Relaxed structures: Ba2HfZrO6

A uniaxial stress strained Ba2HfZrO6 along [110]. Positive strain is tensile. The atoms and the rest of the lattice relaxed, so that the only stress is the imposed one.

Ba2HfZrO6 (Fm-3m), -1.5% uniaxial strain along [110], relaxed in PBE (VASP):
{"group": "Immm", "cell": {"a": 5.876, "b": 5.994, "c": 8.461}, "sites": [["Ba", "4j", 0, 0.5, 0.2499], ["Hf", "2c", 0, 0, 0.5], ["O", "4i", 0, 0, 0.2513], ["O", "8n", 0.249, 0.2488, 0.5], ["Zr", "2a", 0, 0, 0]]}

Ba2HfZrO6 (Fm-3m), +1.5% uniaxial strain along [110], relaxed in PBE (VASP):
{"group": "Immm", "cell": {"a": 5.939, "b": 6.055, "c": 8.414}, "sites": [["Ba", "4i", 0, 0, 0.2499], ["Hf", "2b", 0, 0.5, 0.5], ["O", "4j", 0, 0.5, 0.2511], ["O", "8n", 0.2488, 0.2514, 0.5], ["Zr", "2d", 0, 0.5, 0]]}

Ba2HfZrO6 (Fm-3m), +3% uniaxial strain along [110], relaxed in PBE (VASP):
{"group": "Immm", "cell": {"a": 5.915, "b": 6.145, "c": 8.392}, "sites": [["Ba", "4j", 0, 0.5, 0.2498], ["Hf", "2c", 0, 0, 0.5], ["O", "4i", 0, 0, 0.251], ["O", "8n", 0.2489, 0.2485, 0.5], ["Zr", "2a", 0, 0, 0]]}

Ba2HfZrO6 (Fm-3m), +3% uniaxial strain along [110], other dimensions held, relaxed in PBE (VASP):
{"group": "Immm", "cell": {"a": 5.966, "b": 6.145, "c": 8.437}, "sites": [["Ba", "4j", 0, 0.5, 0.2498], ["Hf", "2c", 0, 0, 0.5], ["O", "4i", 0, 0, 0.2511], ["O", "8n", 0.2488, 0.2485, 0.5], ["Zr", "2a", 0, 0, 0]]}
